Relaxed structures: ScGeSbSe4

In ScGeSbSe4, every Sc atom was replaced by Ga, In or Bi. Each began in the structure of ScGeSbSe4, and the atoms and the lattice relaxed within its symmetry.

GaGeSbSe4 (R3m), relaxed in rVV10:
{"group": "R3m", "cell": {"a": 3.969, "c": 38.881}, "sites": [["Ga", "3a", 0, 0, 0.0028], ["Ge", "3a", 0, 0, 0.4293], ["Sb", "3a", 0, 0, 0.5747], ["Se", "3a", 0, 0, 0.1306], ["Se", "3a", 0, 0, 0.2936], ["Se", "3a", 0, 0, 0.7023], ["Se", "3a", 0, 0, 0.8667]]}

InGeSbSe4 (R3m), relaxed in r2SCAN+rVV10:
{"group": "R3m", "cell": {"a": 3.971, "c": 38.977}, "sites": [["Ge", "3a", 0, 0, 0.5691], ["In", "3a", 0, 0, 0.998], ["Sb", "3a", 0, 0, 0.4264], ["Se", "3a", 0, 0, 0.1324], ["Se", "3a", 0, 0, 0.2957], ["Se", "3a", 0, 0, 0.7089], ["Se", "3a", 0, 0, 0.8695]]}

InGeSbSe4 (R3m), relaxed in rVV10:
{"group": "R3m", "cell": {"a": 4.071, "c": 38.776}, "sites": [["Ge", "3a", 0, 0, 0.4317], ["In", "3a", 0, 0, 0.0023], ["Sb", "3a", 0, 0, 0.5718], ["Se", "3a", 0, 0, 0.132], ["Se", "3a", 0, 0, 0.2909], ["Se", "3a", 0, 0, 0.7061], ["Se", "3a", 0, 0, 0.8651]]}

BiGeSbSe4 (R3m), relaxed in r2SCAN+rVV10:
{"group": "R3m", "cell": {"a": 4.029, "c": 39.72}, "sites": [["Bi", "3a", 0, 0, 0.998], ["Ge", "3a", 0, 0, 0.5674], ["Sb", "3a", 0, 0, 0.4285], ["Se", "3a", 0, 0, 0.1336], ["Se", "3a", 0, 0, 0.2897], ["Se", "3a", 0, 0, 0.7134], ["Se", "3a", 0, 0, 0.8694]]}

GaGeSbSe4 (R3m), held on the lattice of ScGeSbSe4, relaxed in r2SCAN+rVV10:
{"group": "R3m", "cell": {"a": 3.896, "c": 39.985}, "sites": [["Ga", "3a", 0, 0, 0.0015], ["Ge", "3a", 0, 0, 0.4286], ["Sb", "3a", 0, 0, 0.5777], ["Se", "3a", 0, 0, 0.1283], ["Se", "3a", 0, 0, 0.2938], ["Se", "3a", 0, 0, 0.6986], ["Se", "3a", 0, 0, 0.8715]]}

GaGeSbSe4 (R3m), held on the lattice of ScGeSbSe4, relaxed in rVV10:
{"group": "R3m", "cell": {"a": 3.978, "c": 39.713}, "sites": [["Ga", "3a", 0, 0, 0.0023], ["Ge", "3a", 0, 0, 0.4295], ["Sb", "3a", 0, 0, 0.5755], ["Se", "3a", 0, 0, 0.1301], ["Se", "3a", 0, 0, 0.2934], ["Se", "3a", 0, 0, 0.701], ["Se", "3a", 0, 0, 0.8682]]}
